Relaxed structures: YInAl2N4

Biaxial strain was applied to YInAl2N4 in the (001) plane. Positive strain is tensile. The atoms and the rest of the lattice relaxed, so that the only stress is the imposed one.

YInAl2N4 (I-4), relaxed in B3PW91 (VASP):
{"group": "I-4", "cell": {"a": 4.835, "c": 9.053}, "sites": [["Al", "2a", 0, 0, 0], ["Al", "2c", 0, 0.5, 0.25], ["In", "2d", 0, 0.5, 0.75], ["N", "8g", 0.1955, 0.2449, 0.1273], ["Y", "2b", 0, 0, 0.5]]}

YInAl2N4 (I-4), relaxed in LDA (SIESTA):
{"group": "I-4", "cell": {"a": 4.81, "c": 8.92}, "sites": [["Al", "2a", 0, 0, 0], ["Al", "2c", 0, 0.5, 0.25], ["In", "2d", 0, 0.5, 0.75], ["N", "8g", 0.1959, 0.2455, 0.1269], ["Y", "2b", 0, 0, 0.5]]}

YInAl2N4 (I-4), +1.5% biaxial strain in the (001) plane, relaxed in r2SCAN (VASP):
{"group": "I-4", "cell": {"a": 4.919, "c": 8.773}, "sites": [["Al", "2a", 0, 0, 0], ["Al", "2c", 0, 0.5, 0.25], ["In", "2d", 0, 0.5, 0.75], ["N", "8g", 0.1946, 0.2443, 0.1275], ["Y", "2b", 0, 0, 0.5]]}

YInAl2N4 (I-4), +1.5% biaxial strain in the (001) plane, relaxed in PBEsol (Quantum ESPRESSO):
{"group": "I-4", "cell": {"a": 4.901, "c": 8.795}, "sites": [["Al", "2a", 0, 0, 0], ["Al", "2c", 0, 0.5, 0.25], ["In", "2d", 0, 0.5, 0.75], ["N", "8g", 0.1975, 0.2444, 0.1274], ["Y", "2b", 0, 0, 0.5]]}

YInAl2N4 (I-4), +1.5% biaxial strain in the (001) plane, relaxed in B3PW91 (VASP):
{"group": "I-4", "cell": {"a": 4.907, "c": 8.823}, "sites": [["Al", "2a", 0, 0, 0], ["Al", "2c", 0, 0.5, 0.25], ["In", "2d", 0, 0.5, 0.75], ["N", "8g", 0.1958, 0.2445, 0.1273], ["Y", "2b", 0, 0, 0.5]]}

YInAl2N4 (I-4), +1.5% biaxial strain in the (001) plane, relaxed in HSE06 (VASP):
{"group": "I-4", "cell": {"a": 4.902, "c": 8.793}, "sites": [["Al", "2a", 0, 0, 0], ["Al", "2c", 0, 0.5, 0.25], ["In", "2d", 0, 0.5, 0.75], ["N", "8g", 0.1964, 0.2442, 0.1275], ["Y", "2b", 0, 0, 0.5]]}

YInAl2N4 (I-4), +1.5% biaxial strain in the (001) plane, relaxed in LDA (SIESTA):
{"group": "I-4", "cell": {"a": 4.882, "c": 8.674}, "sites": [["Al", "2a", 0, 0, 0], ["Al", "2c", 0, 0.5, 0.25], ["In", "2d", 0, 0.5, 0.75], ["N", "8g", 0.1963, 0.245, 0.1271], ["Y", "2b", 0, 0, 0.5]]}

YInAl2N4 (I-4), +3% biaxial strain in the (001) plane, relaxed in r2SCAN (VASP):
{"group": "I-4", "cell": {"a": 4.992, "c": 8.509}, "sites": [["Al", "2a", 0, 0, 0], ["Al", "2c", 0, 0.5, 0.25], ["In", "2d", 0, 0.5, 0.75], ["N", "8g", 0.1949, 0.2437, 0.1278], ["Y", "2b", 0, 0, 0.5]]}

YInAl2N4 (I-4), +3% biaxial strain in the (001) plane, relaxed in PBEsol (Quantum ESPRESSO):
{"group": "I-4", "cell": {"a": 4.973, "c": 8.526}, "sites": [["Al", "2a", 0, 0, 0], ["Al", "2c", 0, 0.5, 0.25], ["In", "2d", 0, 0.5, 0.75], ["N", "8g", 0.1979, 0.2438, 0.1277], ["Y", "2b", 0, 0, 0.5]]}

YInAl2N4 (I-4), +3% biaxial strain in the (001) plane, relaxed in B3PW91 (VASP):
{"group": "I-4", "cell": {"a": 4.98, "c": 8.569}, "sites": [["Al", "2a", 0, 0, 0], ["Al", "2c", 0, 0.5, 0.25], ["In", "2d", 0, 0.5, 0.75], ["N", "8g", 0.1961, 0.2439, 0.1276], ["Y", "2b", 0, 0, 0.5]]}

YInAl2N4 (I-4), +3% biaxial strain in the (001) plane, relaxed in HSE06 (VASP):
{"group": "I-4", "cell": {"a": 4.974, "c": 8.531}, "sites": [["Al", "2a", 0, 0, 0], ["Al", "2c", 0, 0.5, 0.25], ["In", "2d", 0, 0.5, 0.75], ["N", "8g", 0.1967, 0.2436, 0.1278], ["Y", "2b", 0, 0, 0.5]]}

YInAl2N4 (I-4), +3% biaxial strain in the (001) plane, relaxed in LDA (SIESTA):
{"group": "I-4", "cell": {"a": 4.954, "c": 8.403}, "sites": [["Al", "2a", 0, 0, 0], ["Al", "2c", 0, 0.5, 0.25], ["In", "2d", 0, 0.5, 0.75], ["N", "8g", 0.1967, 0.2443, 0.1273], ["Y", "2b", 0, 0, 0.5]]}

YInAl2N4 (I-4), +4.5% biaxial strain in the (001) plane, relaxed in r2SCAN (VASP):
{"group": "I-4", "cell": {"a": 5.065, "c": 8.221}, "sites": [["Al", "2a", 0, 0, 0], ["Al", "2c", 0, 0.5, 0.25], ["In", "2d", 0, 0.5, 0.75], ["N", "8g", 0.1951, 0.2429, 0.1283], ["Y", "2b", 0, 0, 0.5]]}

YInAl2N4 (I-4), +4.5% biaxial strain in the (001) plane, relaxed in PBEsol (Quantum ESPRESSO):
{"group": "I-4", "cell": {"a": 5.045, "c": 8.23}, "sites": [["Al", "2a", 0, 0, 0], ["Al", "2c", 0, 0.5, 0.25], ["In", "2d", 0, 0.5, 0.75], ["N", "8g", 0.1981, 0.243, 0.1281], ["Y", "2b", 0, 0, 0.5]]}

YInAl2N4 (I-4), +4.5% biaxial strain in the (001) plane, relaxed in B3PW91 (VASP):
{"group": "I-4", "cell": {"a": 5.052, "c": 8.29}, "sites": [["Al", "2a", 0, 0, 0], ["Al", "2c", 0, 0.5, 0.25], ["In", "2d", 0, 0.5, 0.75], ["N", "8g", 0.1963, 0.2432, 0.128], ["Y", "2b", 0, 0, 0.5]]}

YInAl2N4 (I-4), +4.5% biaxial strain in the (001) plane, relaxed in HSE06 (VASP):
{"group": "I-4", "cell": {"a": 5.046, "c": 8.244}, "sites": [["Al", "2a", 0, 0, 0], ["Al", "2c", 0, 0.5, 0.25], ["In", "2d", 0, 0.5, 0.75], ["N", "8g", 0.1969, 0.2428, 0.1282], ["Y", "2b", 0, 0, 0.5]]}

YInAl2N4 (I-4), +4.5% biaxial strain in the (001) plane, relaxed in LDA (SIESTA):
{"group": "I-4", "cell": {"a": 5.026, "c": 8.108}, "sites": [["Al", "2a", 0, 0, 0], ["Al", "2c", 0, 0.5, 0.25], ["In", "2d", 0, 0.5, 0.75], ["N", "8g", 0.197, 0.2434, 0.1278], ["Y", "2b", 0, 0, 0.5]]}

YInAl2N4 (I-4), +4.5% biaxial strain in the (001) plane, other dimensions held, relaxed in r2SCAN (VASP):
{"group": "I-4", "cell": {"a": 5.065, "c": 9.013}, "sites": [["Al", "2a", 0, 0, 0], ["Al", "2c", 0, 0.5, 0.25], ["In", "2d", 0, 0.5, 0.75], ["N", "8g", 0.1949, 0.2456, 0.1266], ["Y", "2b", 0, 0, 0.5]]}

YInAl2N4 (I-4), +4.5% biaxial strain in the (001) plane, other dimensions held, relaxed in PBEsol (Quantum ESPRESSO):
{"group": "I-4", "cell": {"a": 5.045, "c": 9.036}, "sites": [["Al", "2a", 0, 0, 0], ["Al", "2c", 0, 0.5, 0.25], ["In", "2d", 0, 0.5, 0.75], ["N", "8g", 0.1981, 0.2457, 0.1265], ["Y", "2b", 0, 0, 0.5]]}

YInAl2N4 (I-4), +4.5% biaxial strain in the (001) plane, other dimensions held, relaxed in B3PW91 (VASP):
{"group": "I-4", "cell": {"a": 5.052, "c": 9.053}, "sites": [["Al", "2a", 0, 0, 0], ["Al", "2c", 0, 0.5, 0.25], ["In", "2d", 0, 0.5, 0.75], ["N", "8g", 0.1964, 0.2456, 0.1265], ["Y", "2b", 0, 0, 0.5]]}

YInAl2N4 (I-4), +4.5% biaxial strain in the (001) plane, other dimensions held, relaxed in HSE06 (VASP):
{"group": "I-4", "cell": {"a": 5.046, "c": 9.028}, "sites": [["Al", "2a", 0, 0, 0], ["Al", "2c", 0, 0.5, 0.25], ["In", "2d", 0, 0.5, 0.75], ["N", "8g", 0.1971, 0.2452, 0.1267], ["Y", "2b", 0, 0, 0.5]]}

YInAl2N4 (I-4), +4.5% biaxial strain in the (001) plane, other dimensions held, relaxed in LDA (SIESTA):
{"group": "I-4", "cell": {"a": 5.026, "c": 8.922}, "sites": [["Al", "2a", 0, 0, 0], ["Al", "2c", 0, 0.5, 0.25], ["In", "2d", 0, 0.5, 0.75], ["N", "8g", 0.1971, 0.2464, 0.1261], ["Y", "2b", 0, 0, 0.5]]}
